Relaxed structures: NaCuSe

One point defect at a time was put into NaCuSe: Se vacancy; Xe interstitial. The perfect cell has 24 atoms. Its lattice was held, and the atoms relaxed.

NaCuSe (P4/nmm), relaxed in PBEsol (VASP):
{"group": "P4/nmm", "origin": 2, "cell": {"a": 4.027, "c": 6.813}, "sites": [["Cu", "2b", 0.25, 0.75, 0.5], ["Na", "2c", 0.25, 0.25, 0.1617], ["Se", "2c", 0.25, 0.25, 0.7204]]}

NaCuSe (P4/nmm), relaxed in LDA (SIESTA):
{"group": "P4/nmm", "origin": 2, "cell": {"a": 3.985, "c": 6.709}, "sites": [["Cu", "2b", 0.25, 0.75, 0.5], ["Na", "2c", 0.25, 0.25, 0.1644], ["Se", "2c", 0.25, 0.25, 0.7277]]}

A neutral Se vacancy in NaCuSe (P4/nmm), 24-atom cell, relaxed in PBEsol (VASP):
23
Lattice="0 8.0532 0 -8.0532 0 0 4.0266 4.0266 6.813" pbc="T T T"
Na -6.043 8.39 0.802
Na -2.016 8.016 0.972
Na -2.015 4.175 1.448
Se -3.913 2.064 1.508
Se -0.12 2.065 1.503
Na -6.044 4.031 1.532
Se -4.12 6.157 2.085
Se 0.087 6.161 2.083
Cu -6.044 7.183 3.213
Cu -2.016 6.323 3.327
Cu -2.02 9.945 3.302
Cu -3.942 8.372 3.357
Cu -0.092 8.377 3.354
Cu -4.111 3.2 3.581
Cu 0.078 3.186 3.582
Cu 2.011 9.498 3.971
Se -2.015 4.02 4.682
Se 2.009 3.679 4.909
Se -2.016 8.092 4.961
Na -4.204 6.019 5.281
Na 0.171 6.019 5.28
Na -0.138 9.949 6.029
Na -3.894 9.951 6.027

A neutral Xe interstitial in NaCuSe (P4/nmm), 24-atom cell, relaxed in PBEsol (VASP):
25
Lattice="0 8.0532 0 -8.0532 0 0 4.0266 4.0266 6.813" pbc="T T T"
Na -6.046 2.094 0.048
Na -2.232 4.2 0.782
Na -2.232 8.041 0.782
Na -6.35 4.465 1.455
Na -6.35 7.776 1.455
Se -3.885 2.094 1.626
Se -4.109 6.12 1.576
Se -0.46 6.12 1.799
Se -0.009 2.094 2.312
Cu -5.744 2.094 3.106
Cu -0.629 4.192 3.248
Cu -0.629 8.049 3.248
Cu -3.976 3.99 3.309
Cu -3.976 8.251 3.309
Cu -2.207 2.094 3.387
Cu -2.47 6.12 3.458
Cu -5.275 6.12 3.619
Se 1.774 4.021 4.434
Se 1.774 8.22 4.434
Se -2.223 4.066 5.021
Se -2.223 8.175 5.021
Na 0.142 6.12 5.136
Na -0.113 10.147 5.417
Na -4.297 10.147 5.661
Xe 3.362 6.12 6.207
